Orthorhombic Au2GeSiS4 from first principles

Au2GeSiS4 was modelled from Ag2GeSiTe4 (Fmm2) by replacing Te by S, then replacing Ag by Au.

How was it computed?
Our DFT code relaxed the cell in r2SCAN, with our DFT code's soft PAW datasets, plane waves to 500 eV, Gaussian smearing of 0.02 eV. That geometry also served for the hybrid HSE06 (our DFT code). A copy was also relaxed with PBEsol (our DFT code).

Computing times, on virtual CPUs of a shared AMD EPYC server
Method | k-points | One run
r2SCAN (our DFT code) | 5×5×5 | 58 s on 1 CPU
PBEsol (our DFT code) | 5×5×5 | 30 s on 1 CPU
SCAN (GPAW) | 5×5×5 | not given
HSE06 (our DFT code) | 3×3×3 | 38 s on 1 CPU
HISS+SOC (our DFT code) | 3×3×3 | 3 min on 2 CPUs
One run is the wall time to compute the 8-atom cell from scratch, at fixed geometry with those k-points, plus any analysis of its bands, orbitals and charges, which differs between methods.

A machine-learned potential finds that this structure, once disturbed, distorts and gains at least 53 meV per atom. The formation energy's elemental references include the S8 molecule.

What does the calculation predict?
Property | r2SCAN | HSE06 | PBEsol
Band gap (eV) | 1.23 | 1.79 | 0.74
Formation energy (eV/atom) | −0.222 | n/a | −0.203
Volume per atom (Å³) | 20.98 | n/a | 20.33
Harmonic-mean electron mass (m_e) | 0.524 | n/a | 0.452
Harmonic-mean hole mass (m_e) | 0.51 | n/a | 0.49
Highest TO phonon at Γ (cm⁻¹) | 513 | n/a | 496

In r2SCAN the gap is direct; the valence edge is mainly S p and Au d.

What is known of its stability?
At 0 K, r2SCAN finds it unstable, with imaginary vibration at the zone centre (down to 28i cm⁻¹).

Where are the atoms?
The crystal is orthorhombic (Fmm2). Its primitive cell in POSCAR format:
Au2GeSiS4
1.0
0 4.3504 5.4571
3.534 0 5.4571
3.534 4.3504 0
Si Ge Au S
1 1 2 4
Direct
0.233 0.233 0.767
0.7751 0.7751 0.2249
0.5124 0.5124 0.9876
0.0124 0.0124 0.4876
0.5381 0.1302 0.8698
0.1302 0.5381 0.4619
0.3614 0.864 0.6386
0.864 0.3614 0.136